Relaxed structures: InAlPAs

In InAlPAs, one Al atom in 6 (site 1 of 3) was replaced by Zn, Ga or Ge. All runs used one cell of 24 atoms, in which the atoms and the lattice relaxed.

InAlPAs (Pmm2), relaxed in PBEsol (Quantum ESPRESSO):
{"group": "Pmm2", "cell": {"a": 4.077, "b": 4.086, "c": 17.298}, "sites": [["Al", "1b", 0, 0.5, 0.5155], ["Al", "1b", 0, 0.5, 0.8119], ["Al", "1c", 0.5, 0, 0.6634], ["As", "1a", 0, 0, 0.2624], ["As", "1a", 0, 0, 0.891], ["As", "1d", 0.5, 0.5, 0.077], ["In", "1b", 0, 0.5, 0.1699], ["In", "1c", 0.5, 0, 0.3552], ["In", "1c", 0.5, 0, 0.9845], ["P", "1a", 0, 0, 0.5893], ["P", "1d", 0.5, 0.5, 0.4425], ["P", "1d", 0.5, 0.5, 0.7374]]}

Zn substituting for Al (site 1 of 3) in InAlPAs (Pmm2), 1 in 6, relaxed in PBEsol (Quantum ESPRESSO):
24
Lattice="-4.0239 4.0851 0 -4.0239 -4.0851 0 4.0239 0 17.4692" pbc="T T T"
As -4.032 -2.043 1.325
As -4.016 2.043 1.325
In -2.012 -2.043 2.976
In -2.012 2.043 3.003
As -6.036 0.01 4.578
As -2.012 -0.01 4.578
In -4.024 0 6.295
In 0 0 6.295
P -4.018 -2.043 7.746
P -4.03 2.043 7.746
Zn -2.012 -2.043 9.049
Al -2.012 2.043 9.032
P -2.012 0.003 10.283
P 2.012 -0.003 10.283
Al -4.024 0 11.554
Al 0 0 11.554
P -0.01 -2.043 12.866
P 0.01 2.043 12.866
Al -2.012 2.043 14.137
Al -2.012 -2.043 14.159
As -2.012 0.006 15.544
As 2.012 -0.006 15.544
In -4.024 0 17.18
In 0 0 17.18

Ga substituting for Al (site 1 of 3) in InAlPAs (Pmm2), 1 in 6, relaxed in PBEsol (Quantum ESPRESSO):
24
Lattice="-4.0731 4.0837 0 -4.0731 -4.0837 0 4.0731 0 17.3179" pbc="T T T"
As -4.072 -2.042 1.333
As -4.074 2.042 1.333
In -2.037 -2.042 2.943
In -2.037 2.042 2.94
As -6.11 -0.002 4.543
As -2.037 0.002 4.543
In -4.073 0 6.149
In 0 0 6.149
P -4.072 -2.042 7.657
P -4.075 2.042 7.657
Ga -2.037 -2.042 8.929
Al -2.037 2.042 8.927
P -2.037 -0.001 10.212
P 2.037 0.001 10.212
Al -4.073 0 11.491
Al 0 0 11.491
P 0.002 -2.042 12.771
P -0.002 2.042 12.771
Al -2.037 -2.042 14.06
Al -2.037 2.042 14.062
As -2.037 -0.001 15.43
As 2.037 0.001 15.43
In -4.073 0 17.05
In 0 0 17.05

Ge substituting for Al (site 1 of 3) in InAlPAs (Pmm2), 1 in 6, relaxed in PBEsol (Quantum ESPRESSO):
24
Lattice="-4.1188 4.0979 0 -4.1188 -4.0979 0 4.1188 0 17.1382" pbc="T T T"
As -4.119 -2.049 1.323
As -4.119 2.049 1.323
In -2.059 -2.049 2.91
In -2.059 2.049 2.913
As -6.178 0.001 4.516
As -2.059 -0.001 4.516
In -4.119 0 6.1
In 0 0 6.1
P -4.154 -2.049 7.609
P -4.083 2.049 7.609
Ge -2.059 -2.049 8.815
Al -2.059 2.049 8.855
P -2.059 0.002 10.116
P 2.059 -0.002 10.116
Al -4.119 0 11.361
Al 0 0 11.361
P 0.008 -2.049 12.62
P -0.008 2.049 12.62
Al -2.059 -2.049 13.888
Al -2.059 2.049 13.896
As -2.059 -0.002 15.256
As 2.059 0.002 15.256
In -4.119 0 16.858
In 0 0 16.858
